Relaxed structures: UCuSb2

Films of UCuSb2 were cut with (100) or (101) faces. Each has the bulk's composition, and bare surfaces. The in-plane lattice was held at the bulk's, and all atoms relaxed.

UCuSb2 (P4/nmm), spin-polarized, relaxed in r2SCAN:
{"group": "P4/nmm", "origin": 2, "cell": {"a": 4.32, "c": 9.887}, "sites": [["Cu", "2a", 0.25, 0.75, 0], ["Sb", "2b", 0.25, 0.75, 0.5], ["Sb", "2c", 0.25, 0.25, 0.1577], ["U", "2c", 0.25, 0.25, 0.7486]]}

The (100) surface of UCuSb2 (P4/nmm), 12.9 Å film, spin-polarized, relaxed in PBEsol:
24
Lattice="4.2942 0 0 0 9.2994 0 0 0 23.7354" pbc="T T F"
Sb 0 1.225 6.373
Sb 2.147 4.812 6.361
U 0 7.137 6.716
Cu 2.147 9.191 6.713
U 2.147 2.293 8.511
Sb 0 4.655 8.548
Cu 0 0.009 8.728
Sb 2.147 7.649 8.805
Sb 2.147 4.629 10.716
Sb 0 1.614 10.754
Cu 2.147 0.024 10.856
U 0 6.975 10.85
U 2.147 2.324 12.885
Cu 0 9.276 12.879
Sb 0 4.67 13.019
Sb 2.147 7.686 12.982
Sb 0 1.65 14.931
Cu 2.147 9.291 15.007
Sb 2.147 4.644 15.187
U 0 7.007 15.224
Cu 0 0.108 17.022
U 2.147 2.162 17.019
Sb 0 4.487 17.374
Sb 2.147 8.075 17.363

The (101) surface of UCuSb2 (P4/nmm), 11.7 Å film, spin-polarized, relaxed in PBEsol:
24
Lattice="10.243 0 0 0 4.2942 0 0 0 24.0597" pbc="T T F"
Sb 8.272 0 6.615
Sb 4.17 0 7.045
Cu 9.379 2.147 7.398
U 6.387 2.147 8.119
U 1.062 0 8.185
Sb 3.332 2.147 8.959
Cu 8.431 0 9.246
Sb 9.942 2.147 9.921
Sb 6.089 0 10.377
Sb 2.419 0 11.006
Cu 7.543 2.147 11.051
U 4.542 2.147 11.974
U 9.643 0 12.085
Cu 6.641 0 13.009
Sb 1.522 2.147 13.054
Sb 8.095 2.147 13.683
Sb 4.243 0 14.139
Cu 5.754 2.147 14.814
Sb 0.61 0 15.101
U 7.798 0 15.941
U 2.88 2.147 15.874
Cu 4.806 0 16.662
Sb 10.015 2.147 17.015
Sb 5.912 2.147 17.445
